Relaxed structures: In2Ga2AlP5

In In2Ga2AlP5, one Ga atom in 6 (site 1 of 2) was replaced by Zn or Ru. All runs used one cell of 30 atoms, in which the atoms and the lattice relaxed.

In2Ga2AlP5 (Cm), relaxed in r2SCAN (VASP):
{"group": "Cm", "cell": {"a": 6.898, "b": 3.983, "c": 16.485, "beta": 98.01}, "sites": [["Al", "2a", 0.0001, 0, 0.0001], ["Ga", "2a", 0.1037, 0.5, 0.8101], ["Ga", "2a", 0.3966, 0, 0.1906], ["In", "2a", 0.2027, 0, 0.608], ["In", "2a", 0.2977, 0.5, 0.3933], ["P", "2a", 0.0481, 0, 0.145], ["P", "2a", 0.1519, 0.5, 0.9553], ["P", "2a", 0.255, 0, 0.7643], ["P", "2a", 0.3496, 0.5, 0.5487], ["P", "2a", 0.4447, 0, 0.3346]]}

In2Ga2AlP5 (Cm), relaxed in PBEsol (Quantum ESPRESSO):
{"group": "Cm", "cell": {"a": 6.875, "b": 3.97, "c": 16.422, "beta": 98.02}, "sites": [["Al", "2a", 0.0001, 0, 0], ["Ga", "2a", 0.1031, 0.5, 0.8095], ["Ga", "2a", 0.397, 0, 0.1908], ["In", "2a", 0.2027, 0, 0.608], ["In", "2a", 0.2978, 0.5, 0.3936], ["P", "2a", 0.0486, 0, 0.1454], ["P", "2a", 0.1517, 0.5, 0.955], ["P", "2a", 0.2545, 0, 0.764], ["P", "2a", 0.3496, 0.5, 0.5487], ["P", "2a", 0.4449, 0, 0.3349]]}

Zn substituting for Ga (site 1 of 2) in In2Ga2AlP5 (Cm), 1 in 6, relaxed in r2SCAN (VASP):
30
Lattice="-0.0022 -6.8937 -0.0009 -5.9668 3.4449 0.0018 1.9927 -1.1505 -16.3099" pbc="T T T"
P -3.98 -2.303 -15.586
P 0.003 -2.295 -15.587
P -1.982 1.144 -15.588
Ga -3.976 -2.304 -13.225
Ga 0.005 -2.299 -13.226
Ga -1.981 1.144 -13.227
P -1.984 -3.452 -12.478
P -3.972 -0.005 -12.477
P 0.006 -0.003 -12.472
In -1.988 -3.453 -9.932
In -3.972 -0.001 -9.931
In 0 0 -9.927
P 0.006 -4.595 -8.952
P -1.986 -1.157 -8.951
P -3.977 2.296 -8.95
In -0.017 -4.604 -6.41
In -1.99 -1.132 -6.409
In -3.962 2.287 -6.408
P -3.978 -2.3 -5.436
P 0.001 -2.299 -5.437
P -1.986 1.147 -5.424
Ga -3.982 -2.298 -3.05
Ga -0.003 -2.296 -3.051
Zn -1.994 1.151 -3.059
P -1.991 -3.441 -2.376
P -3.985 -0.004 -2.375
P 0.003 -0.002 -2.377
Al -1.991 -3.439 -0.025
Al -3.987 -0.005 -0.024
Al -5.961 3.442 -0.024

Zn substituting for Ga (site 1 of 2) in In2Ga2AlP5 (Cm), 1 in 6, relaxed in PBEsol (Quantum ESPRESSO):
30
Lattice="-0.0028 -6.8704 -0.0009 -5.9458 3.4328 0.0018 1.9856 -1.1464 -16.2325" pbc="T T T"
P -3.967 -2.296 -15.514
P 0.002 -2.287 -15.515
P -1.975 1.14 -15.515
Ga -3.963 -2.295 -13.158
Ga 0.003 -2.291 -13.159
Ga -1.976 1.141 -13.16
P -1.978 -3.44 -12.417
P -3.959 -0.004 -12.416
P 0.005 -0.003 -12.411
In -1.982 -3.441 -9.884
In -3.959 -0.001 -9.883
In -0.001 0 -9.879
P 0.005 -4.58 -8.907
P -1.98 -1.153 -8.906
P -3.962 2.288 -8.905
In -0.019 -4.591 -6.379
In -1.983 -1.126 -6.378
In -3.945 2.278 -6.376
P -3.963 -2.293 -5.413
P 0.002 -2.291 -5.414
P -1.978 1.142 -5.385
Ga -3.968 -2.29 -3.035
Ga -0.003 -2.289 -3.035
Zn -1.984 1.146 -3.034
P -1.984 -3.438 -2.379
P -3.963 0 -2.378
P -0.003 0.002 -2.379
Al -1.985 -3.427 -0.029
Al -3.974 -0.005 -0.028
Al -5.941 3.43 -0.027

Ru substituting for Ga (site 1 of 2) in In2Ga2AlP5 (Cm), 1 in 6, spin-polarized, relaxed in r2SCAN (VASP):
30
Lattice="0.0059 -6.8914 -0.0004 -5.9769 3.4508 0.0008 1.9939 -1.1512 -16.2511" pbc="T T T"
P -3.97 -2.287 -15.548
P 0.002 -2.309 -15.548
P -2.003 1.156 -15.539
Ga -3.975 -2.289 -13.177
Ga 0.001 -2.305 -13.177
Ga -1.998 1.154 -13.17
P -1.989 -3.441 -12.42
P -3.986 0.002 -12.42
P 0.002 -0.001 -12.437
In -1.988 -3.44 -9.872
In -3.986 0 -9.871
In 0.006 -0.003 -9.885
P -0.005 -4.602 -8.905
P -1.988 -1.136 -8.904
P -3.979 2.297 -8.903
In -0.003 -4.604 -6.368
In -1.986 -1.137 -6.367
In -3.974 2.294 -6.364
P -3.978 -2.293 -5.427
P 0.003 -2.3 -5.427
P -1.992 1.15 -5.298
Ga -3.978 -2.291 -3.084
Ga 0.001 -2.301 -3.085
Ru -1.985 1.146 -3.066
P -1.995 -3.533 -2.407
P -0.064 0.037 -2.408
P -3.909 0.054 -2.406
Al -1.991 -3.463 -0.029
Al -3.968 0.015 -0.028
Al -0.015 0.008 -0.03

Ru substituting for Ga (site 1 of 2) in In2Ga2AlP5 (Cm), 1 in 6, spin-polarized, relaxed in PBEsol (Quantum ESPRESSO):
30
Lattice="0.0046 -6.8656 0.0006 -5.9527 3.4368 -0.0011 1.9819 -1.1443 -16.1865" pbc="T T T"
P -3.955 -2.276 -15.488
P -0.002 -2.303 -15.487
P -2 1.155 -15.48
Ga -3.96 -2.28 -13.122
Ga -0.001 -2.296 -13.122
Ga -1.993 1.15 -13.116
P -1.983 -3.427 -12.369
P -3.972 0.002 -12.369
P 0 0 -12.389
In -1.982 -3.426 -9.834
In -3.973 0.001 -9.834
In 0.003 -0.002 -9.85
P -0.008 -4.584 -8.868
P -1.982 -1.13 -8.869
P -3.965 2.289 -8.869
In -0.005 -4.585 -6.343
In -1.98 -1.132 -6.344
In -3.96 2.287 -6.343
P -3.964 -2.285 -5.398
P 0.001 -2.29 -5.398
P -1.986 1.146 -5.271
Ga -3.966 -2.282 -3.059
Ga -0.002 -2.29 -3.058
Ru -1.979 1.143 -3.059
P -1.988 -3.538 -2.41
P -0.084 0.049 -2.408
P -3.878 0.062 -2.41
Al -1.983 -3.455 -0.033
Al -3.947 0.016 -0.034
Al -0.018 0.01 -0.033
